Relaxed structures: Nb4AsP3

In strained Nb4AsP3, one P atom in 9 (site 2 of 3) was replaced by Si, Ge or Sn. All runs used one cell of 24 atoms, in which the atoms and the lattice normal to the strained plane relaxed.

Nb4AsP3 (Cm), under +1% of biaxial strain in the (001) plane ({101} on the underlying tetragonal axes), relaxed in LDA:
{"group": "Cm", "cell": {"a": 11.905, "b": 3.35, "c": 6.643, "beta": 106.61}, "sites": [["As", "2a", 0.0807, 0, 0.04], ["Nb", "2a", 0.2518, 0, 0.3794], ["Nb", "2a", 0.2527, 0, 0.8737], ["Nb", "2a", 0.4973, 0, 0.2561], ["Nb", "2a", 0.4982, 0, 0.7397], ["P", "2a", 0.084, 0, 0.5416], ["P", "2a", 0.332, 0.5, 0.1679], ["P", "2a", 0.3334, 0.5, 0.6668]]}

Si substituting for P (site 2 of 3) in Nb4AsP3 (Cm), under +1% of biaxial strain in the (001) plane ({101} on the underlying tetragonal axes), 1 in 9, relaxed in LDA:
24
Lattice="-0.9358 -3.744 6.3914 3.4324 2.7062 6.3953 -7.0912 3.2252 -0.004" pbc="T T T"
Nb -0.963 1.493 1.615
Nb -4.001 0.622 2.427
Si -0.028 -0.008 3.468
P -3.129 -0.881 4.258
P -4.063 2.353 4.259
Nb -0.94 -2.027 4.745
Nb -1.86 1.238 4.74
Nb -4.907 0.361 5.576
Nb 1.302 0.372 5.613
As -0.985 -0.269 6.637
As -1.894 2.946 6.649
As -7.176 -0.287 6.654
P -4.075 -1.147 7.446
P -4.983 2.071 7.462
P 1.207 2.087 7.49
Nb -2.796 0.951 8.035
Nb -3.706 4.157 8.011
Nb -5.812 0.1 8.8
Nb 0.34 0.092 8.82
P -1.879 -0.544 9.854
P -2.796 2.709 9.852
P 1.195 -1.419 10.651
Nb -3.677 0.706 11.115
Nb -0.559 -0.165 11.971

Ge substituting for P (site 2 of 3) in Nb4AsP3 (Cm), under +1% of biaxial strain in the (001) plane ({101} on the underlying tetragonal axes), 1 in 9, relaxed in LDA:
24
Lattice="-0.9357 -3.7439 6.4065 3.4325 2.7063 6.4105 -7.0912 3.2252 -0.0039" pbc="T T T"
Nb -0.967 1.504 1.606
Nb -4.001 0.622 2.434
Ge -0.03 -0.007 3.476
P -3.132 -0.881 4.269
P -4.065 2.354 4.269
Nb -0.947 -2.04 4.768
Nb -1.873 1.247 4.761
Nb -4.909 0.362 5.587
Nb 1.31 0.375 5.643
As -7.174 -0.29 6.673
As -0.984 -0.264 6.651
As -1.891 2.947 6.667
P -4.075 -1.147 7.456
P -4.981 2.07 7.478
P 1.209 2.09 7.508
Nb -3.703 4.145 8.021
Nb -2.794 0.951 8.054
Nb -5.796 0.103 8.812
Nb 0.34 0.093 8.842
P -1.883 -0.545 9.875
P -2.799 2.707 9.875
P 1.194 -1.421 10.676
Nb -3.677 0.705 11.144
Nb -0.559 -0.166 11.998

Sn substituting for P (site 2 of 3) in Nb4AsP3 (Cm), under +1% of biaxial strain in the (001) plane ({101} on the underlying tetragonal axes), 1 in 9, relaxed in LDA:
24
Lattice="-0.9482 -3.7467 6.4854 3.4199 2.7035 6.4783 -7.0912 3.2252 0.0081" pbc="T T T"
Nb -4.008 0.63 2.478
Sn -0.043 -0.007 3.521
P -3.146 -0.884 4.327
P -4.094 2.367 4.324
Nb -0.986 -2.097 4.88
Nb -1.939 1.278 4.866
Nb -4.934 0.362 5.654
Nb 1.338 0.391 5.77
As -0.984 -0.243 6.722
As -7.18 -0.311 6.781
As -1.882 2.95 6.756
P -4.091 -1.15 7.518
P -4.993 2.053 7.569
P 1.199 2.101 7.614
Nb -1.932 -2.197 8.049
Nb -3.71 4.095 8.074
Nb -2.797 0.949 8.156
Nb -5.747 0.109 8.894
Nb 0.322 0.086 8.948
P -1.915 -0.563 9.989
P -2.837 2.704 9.994
P 1.169 -1.448 10.791
Nb -3.692 0.699 11.287
Nb -0.579 -0.182 12.129
